Relaxed structures: VOBr

The amount of Cl in a sheet of VOBr was varied, by putting it in place of one O atom in cells of 24 and 12 atoms. In each cell the atoms and the in-plane lattice relaxed.

Cl substituting for O in a sheet of VOBr, 12.5% Cl, spin-polarized, relaxed in PBEsol:
24
Lattice="0 -7.9763 0 6.7484 3.9881 0 0 0 18.4146" pbc="T T F"
Br 3.427 -5.764 6.572
Br 3.427 -2.212 6.572
Br 6.696 -1.776 6.572
Br 6.696 1.776 6.572
V 1.687 -5.712 8.345
V 1.687 -2.264 8.345
Cl 1.687 0 8.283
V 5.061 -1.994 8.497
V 5.061 1.994 8.497
O 5.01 -3.988 8.834
O 5.113 0 8.834
O 1.687 -3.988 9.014
O 3.378 -5.976 9.61
O 3.378 -2 9.61
O 6.744 -1.988 9.61
O 6.744 1.988 9.61
V 6.62 -3.988 10.005
V 3.502 0 10.005
V 3.41 -3.988 10.07
V 6.713 0 10.07
Br 1.687 0 11.702
Br 1.687 -3.988 11.92
Br 5.063 -3.988 11.914
Br 5.059 0 11.914

Cl substituting for O in a sheet of VOBr, 25% Cl, spin-polarized, relaxed in PBEsol:
12
Lattice="-3.4017 4.1323 0 -3.4017 -4.1323 0 0 0 18.4146" pbc="T T F"
Br -3.524 -2.083 6.572
Br -3.524 2.093 6.572
V -1.832 -1.806 8.438
V -1.832 1.817 8.438
Cl -5.047 0.005 8.453
O -1.609 0.005 8.897
O -3.416 -2.103 9.618
O -3.416 2.114 9.618
V -3.282 0.005 10.079
V -0.02 0.005 10.139
Br -5.02 0.005 11.841
Br -1.663 0.005 11.972
